Tetragonal Mg2AuCu from first principles

Mg2AuCu was built from Mg2AuAg (P4/mmm) by replacing Ag by Cu.

How was it computed?
We optimised the atoms and lattice with plane-wave r2SCAN in our DFT code, keeping the symmetry. For comparison we relaxed it with PBEsol (our DFT code).

Computing times, on virtual CPUs of a shared AMD EPYC server
Method | k-points | One run
r2SCAN (our DFT code) | 8×8×11 | 26 s on 1 CPU
PBEsol (our DFT code) | 8×8×11 | 21 s on 1 CPU
mBEEF (VASP) | 8×8×11 | not given
r2SCAN+rVV10 (VASP) | 8×8×11 | not given
HSE06 (our DFT code) | 7×7×9 | 42 s on 2 CPUs
HISS+SOC (our DFT code) | 7×7×9 | 95 s on 8 CPUs
One run is the wall time to compute the 4-atom cell from scratch, at fixed geometry with those k-points, plus any analysis of its bands, orbitals and charges, which differs between methods.

The plasma energy is the unscreened one, from the bands' slopes on the Fermi surface, which was sampled on a fine grid of its own, and not on the k-mesh. It is not the plasmon's energy, which is shifted by transitions between bands. Among metals that have been measured, Drude fits to optical data mostly come within 10% of such values for simple and noble metals. They are up to about 40% lower for transition metals and their compounds, and lower still for strongly correlated ones. The mean over directions is a root mean square. Spin-orbit coupling can matter with Au: in tests on metals with 5d elements, it lowered the plasma energy by 5% typically and 17% at most. The product ρλ of resistivity and mean free path follows from the Fermi surface alone, which was sampled on a fine grid of its own, and not on the k-mesh. It assumes one mean free path λ for all electrons, and gives neither ρ nor λ by itself. The smaller it is, the less resistivity a thin film's or wire's surfaces add. As a guide to real films it is rough: among metals that have been measured, fits to resistivity against thickness match it for some, and are larger for most, at times tenfold. The mean over directions is a harmonic one. Spin-orbit coupling can matter with Au: in tests on W and Pt, it raised ρλ by 10 to 25%.

What does the calculation predict?
Property | r2SCAN | PBEsol
Formation energy (eV/atom) | −0.338 | −0.329
Volume per atom (Å³) | 16.39 | 16.23
Drude plasma energy (mean over directions), in eV | 8.38 | 8.23
Resistivity times mean free path, ρλ (mean over directions), in 10⁻¹⁶ Ω m² | 9.00 | 8.99

It has no band gap in r2SCAN. It has none in HSE06 or HISS+SOC either. mBEEF in the program VASP disagrees on the formation energy, giving −0.460 eV/atom.

What is known of its stability?
At 0 K, PBEsol in the program VASP finds no imaginary vibration at the zone centre, though the machine-learned potential PET-OMAD-S finds a vibration that is very soft or unstable.

Where are the atoms?
Tetragonal, P4/mmm (No. 123), with a = 4.445 Å, c = 3.318 Å
Mg 2e (0, 1/2, 1/2)
Cu 1a (0, 0, 0)
Au 1c (1/2, 1/2, 0)